Computed properties of K2CoTiO4 (Pmm2)

This crystal was modelled from Na2MgTiO4 (Pmm2; itself made from LiMnO2 by substitution) by replacing Na by K, then replacing Mg by Co.

Structure relaxed by PBEsol in the program VASP. Relaxed separately: the machine-learned potential MACE-MPA-0.

Computing times, on virtual CPUs of a shared server
Method | k-points | One run
PBEsol (VASP) | 12×8×5 | 9.5 min on 8 CPUs
MACE-MPA-0 | n/a | under 1 s on 1 CPU
One run is the wall time to compute the 8-atom cell from scratch, at fixed geometry with those k-points, plus any analysis of its bands, orbitals and charges, which differs between methods.

A machine-learned potential finds that this structure, once disturbed, distorts and gains at least 156 meV per atom. The density of states is a broadened average over interpolated bands, and can be 20% or more from the value at the Fermi level itself. The orbitals' densities at the program's own Fermi level add up to more than the PBEsol density of states. Two such values in three are over 10% too low, and some by half. PBEsol often misses the gap of magnetic compounds like this one. The spins were started parallel, and another order may lie lower.

The crystal is orthorhombic (Pmm2). Its primitive cell in extended XYZ format, in Å:
8
Lattice="2.9478 0 0 0 4.5429 0 0 0 7.086" pbc="T T T"
O 1.474 0 1.905
O 0 2.271 0.635
O 1.474 0 6.419
O 0 2.271 5.197
K 1.474 2.271 2.819
K 0 0 4.346
Co 1.474 2.271 6.42
Ti 0 0 0.603

Property | Method and value
Formation energy (eV/atom) | PBEsol gives −1.802
Spin moment per atom (μB) | PBEsol gives 0.03
Volume per atom (Å³) | PBEsol gives 11.86, MACE-MPA-0 gives 13.21
Density of states at E_F (states/eV per atom) | PBEsol gives 0.21

It has no band gap in PBEsol, and the states at the Fermi level are mainly Co d and Ti d.

At 0 K, MACE-MPA-0 finds it unstable, with imaginary vibration at the zone centre (down to 393i cm⁻¹).